Relaxed structures: SrCaAl4Si4

Biaxial strain was applied to SrCaAl4Si4 in the (001) plane. Positive strain is tensile. Indices refer to the conventional cell of the ordered crystal (P2/m). On the hexagonal axes of the simpler crystal in which Ca and Sr aren't told apart, (001) is of the type {0001}. The atoms and the rest of the lattice relaxed, so that the only stress is the imposed one.

SrCaAl4Si4 (P2/m), -1% biaxial strain in the (001) plane, relaxed in PBE (Quantum ESPRESSO):
{"group": "P2/m", "cell": {"a": 7.145, "b": 4.152, "c": 7.307, "beta": 90.03}, "sites": [["Al", "2m", 0.3296, 0, 0.3689], ["Al", "2n", 0.1679, 0.5, 0.6209], ["Ca", "1a", 0, 0, 0], ["Si", "2m", 0.3307, 0, 0.7244], ["Si", "2n", 0.1609, 0.5, 0.2648], ["Sr", "1e", 0.5, 0.5, 0]]}

SrCaAl4Si4 (P2/m), -2% biaxial strain in the (001) plane, relaxed in PBE (Quantum ESPRESSO):
{"group": "P2/m", "cell": {"a": 7.072, "b": 4.11, "c": 7.348, "beta": 90.06}, "sites": [["Al", "2m", 0.33, 0, 0.3705], ["Al", "2n", 0.1678, 0.5, 0.6188], ["Ca", "1a", 0, 0, 0], ["Si", "2m", 0.3304, 0, 0.7243], ["Si", "2n", 0.1608, 0.5, 0.2647], ["Sr", "1e", 0.5, 0.5, 0]]}

SrCaAl4Si4 (P2/m), -3% biaxial strain in the (001) plane, relaxed in PBE (Quantum ESPRESSO):
{"group": "P2/m", "cell": {"a": 7.0, "b": 4.068, "c": 7.387, "beta": 90.09}, "sites": [["Al", "2m", 0.3303, 0, 0.3719], ["Al", "2n", 0.1678, 0.5, 0.6167], ["Ca", "1a", 0, 0, 0], ["Si", "2m", 0.3301, 0, 0.7243], ["Si", "2n", 0.1607, 0.5, 0.2645], ["Sr", "1e", 0.5, 0.5, 0]]}

SrCaAl4Si4 (P2/m), -3% biaxial strain in the (001) plane, other dimensions held, relaxed in PBE (Quantum ESPRESSO):
{"group": "P2/m", "cell": {"a": 7.0, "b": 4.068, "c": 7.264, "beta": 90.01}, "sites": [["Al", "2m", 0.3299, 0, 0.3705], ["Al", "2n", 0.168, 0.5, 0.6181], ["Ca", "1a", 0, 0, 0], ["Si", "2m", 0.3303, 0, 0.7261], ["Si", "2n", 0.1605, 0.5, 0.2625], ["Sr", "1e", 0.5, 0.5, 0]]}
